Relaxed structures: Ti3NbN4

In Ti3NbN4, every Ti atom was replaced by Si, V or Zr. Each began in the structure of Ti3NbN4, and the atoms and the lattice relaxed within its symmetry.

Si3NbN4 (Pm-3m), unstable to distortion according to a learned potential, relaxed in PBE (Quantum ESPRESSO):
{"group": "Pm-3m", "cell": {"a": 4.325}, "sites": [["N", "1b", 0.5, 0.5, 0.5], ["N", "3d", 0, 0, 0.5], ["Nb", "1a", 0, 0, 0], ["Si", "3c", 0, 0.5, 0.5]]}

Si3NbN4 (Pm-3m), unstable to distortion according to a learned potential, relaxed in r2SCAN (our DFT code):
{"group": "Pm-3m", "cell": {"a": 4.312}, "sites": [["N", "1b", 0.5, 0.5, 0.5], ["N", "3d", 0, 0, 0.5], ["Nb", "1a", 0, 0, 0], ["Si", "3c", 0, 0.5, 0.5]]}

V3NbN4 (Pm-3m), unstable to distortion according to a learned potential, relaxed in PBEsol (our DFT code):
{"group": "Pm-3m", "cell": {"a": 4.17}, "sites": [["N", "1b", 0.5, 0.5, 0.5], ["N", "3d", 0, 0, 0.5], ["Nb", "1a", 0, 0, 0], ["V", "3c", 0, 0.5, 0.5]]}

V3NbN4 (Pm-3m), unstable to distortion according to a learned potential, relaxed in PBE (Quantum ESPRESSO):
{"group": "Pm-3m", "cell": {"a": 4.212}, "sites": [["N", "1b", 0.5, 0.5, 0.5], ["N", "3d", 0, 0, 0.5], ["Nb", "1a", 0, 0, 0], ["V", "3c", 0, 0.5, 0.5]]}

V3NbN4 (Pm-3m), unstable to distortion according to a learned potential, relaxed in r2SCAN (our DFT code):
{"group": "Pm-3m", "cell": {"a": 4.197}, "sites": [["N", "1b", 0.5, 0.5, 0.5], ["N", "3d", 0, 0, 0.5], ["Nb", "1a", 0, 0, 0], ["V", "3c", 0, 0.5, 0.5]]}

Zr3NbN4 (Pm-3m), held on the lattice of Ti3NbN4, relaxed in PBE (Quantum ESPRESSO):
{"group": "Pm-3m", "cell": {"a": 4.298}, "sites": [["N", "1b", 0.5, 0.5, 0.5], ["N", "3d", 0, 0, 0.5], ["Nb", "1a", 0, 0, 0], ["Zr", "3c", 0, 0.5, 0.5]]}
